Ti2W2RuCu3 (I4mm)

This crystal was built from Ti2W2CoCu3 (I4mm; itself made from TiCu by substitution) by replacing Co by Ru.

Method
VASP relaxed the cell in PBE, with PBE PAW potentials (Ti_sv, Cu, Ru_pv, W_sv), a 500 eV cutoff, Gaussian smearing of 0.1 eV. A copy was also relaxed with the machine-learned potential MACE-MPA-0.

Computing times, on virtual CPUs of a shared server
Method | k-points | One run
PBE (VASP) | 9×9×9 | 2.4 min on 6 CPUs
MACE-MPA-0 | n/a | under 1 s on 1 CPU
One run is the wall time to compute the 8-atom cell from scratch, at fixed geometry with those k-points, plus any analysis of its bands, orbitals and charges, which differs between methods.

The density of states is a broadened average over interpolated bands, and can be 20% or more from the value at the Fermi level itself.

Properties
Property | PBE | MACE-MPA-0
Formation energy (eV/atom) | 0.028 | 0.013
Volume per atom (Å³) | 14.51 | 14.36
Bulk modulus (GPa) | n/a | 193
Density of states at E_F (states/eV per atom) | 0.80 | n/a

It has no band gap in PBE, and the states at the Fermi level are mainly Ti d and W d.

Stability
At 0 K, MACE-MPA-0 finds no imaginary vibration in a supercell of 64 atoms. In PBE it is unstable against its elements.

Structure
data_Ti2W2RuCu3
_symmetry_space_group_name_H-M 'I4mm'
_symmetry_Int_Tables_number 107
_cell_length_a 4.448
_cell_length_b 4.448
_cell_length_c 11.736
_cell_angle_alpha 90
_cell_angle_beta 90
_cell_angle_gamma 90
loop_
_atom_site_label
_atom_site_fract_x
_atom_site_fract_y
_atom_site_fract_z
Ti1 0 0 0.9287
Ti2 0 0 0.4313
Ru1 0 0 0.1809
Cu1 0 0.5 0.3104
Cu2 0 0 0.6997
W1 0 0.5 0.0694